Relaxed structures: Ge3Si3N8

One point defect at a time was put into Ge3Si3N8: N vacancy (site 1 of 4); Si vacancy (site 1 of 2). The perfect cell has 28 atoms. Its lattice was held, and the atoms relaxed.

A neutral N vacancy (site 1 of 4) in Ge3Si3N8 (C2), 28-atom cell, spin-polarized, relaxed in PBE (VASP):
27
Lattice="4.6338 0 -4.7282 0 -6.6857 0 -4.7966 0 -4.7282" pbc="T T T"
Ge -0.242 -0.851 -9.248
N -1.297 -3.435 -7.957
Si 0.437 -3.364 -7.664
Si -0.645 -0.063 -6.546
N 1.077 -0.126 -6.26
N 3.128 -4.731 -6.013
N 0.754 -3.158 -5.962
N -1.556 -1.436 -5.993
N -1.259 -5.328 -5.742
N 3.465 -1.914 -5.662
Ge -3.079 -5.02 -5.369
Ge 1.671 -1.669 -5.34
Ge -0.074 -4.259 -4.736
Ge 2.938 -5.05 -4.115
Ge -1.812 -1.648 -4.13
N 1.092 -5.304 -3.766
N -3.573 -2.001 -3.801
N -3.393 -4.846 -3.504
N -0.911 -3.143 -3.513
N 1.449 -1.387 -3.481
N -1.224 -0.115 -3.221
Si 0.507 -0.006 -2.885
Si -2.389 -5.783 -2.379
Si 2.326 -2.458 -2.377
Si -0.596 -3.32 -1.797
N 1.149 -3.471 -1.539
N 0.797 -6.525 -1.162

A neutral Si vacancy (site 1 of 2) in Ge3Si3N8 (C2), 28-atom cell, spin-polarized, relaxed in PBE (VASP):
27
Lattice="4.6338 0 -4.7282 0 -6.6857 0 -4.7966 0 -4.7282" pbc="T T T"
N -0.962 -6.467 -8.184
N -1.304 -3.454 -7.865
Si 0.429 -3.349 -7.649
Si -0.724 -0.048 -6.459
N 0.951 -0.153 -6.087
N -1.65 -1.45 -5.958
N 3.361 -4.784 -5.879
N 0.849 -3.234 -5.948
N 3.459 -1.874 -5.768
N -1.317 -5.325 -5.616
Ge -3.129 -4.96 -5.335
Ge 1.649 -1.657 -5.349
Ge -0.081 -4.282 -4.728
Ge 2.966 -4.96 -4.122
Ge -1.812 -1.657 -4.108
N 1.155 -5.325 -3.84
N -3.622 -1.874 -3.688
N -3.524 -4.784 -3.577
N -1.012 -3.234 -3.508
N 1.488 -1.45 -3.498
N -1.114 -0.153 -3.37
Si 0.561 -0.048 -2.997
Si 2.317 -2.457 -2.364
Si -0.591 -3.349 -1.808
N 1.141 -3.454 -1.591
N 0.799 -6.467 -1.273
Ge 0 -0.868 0
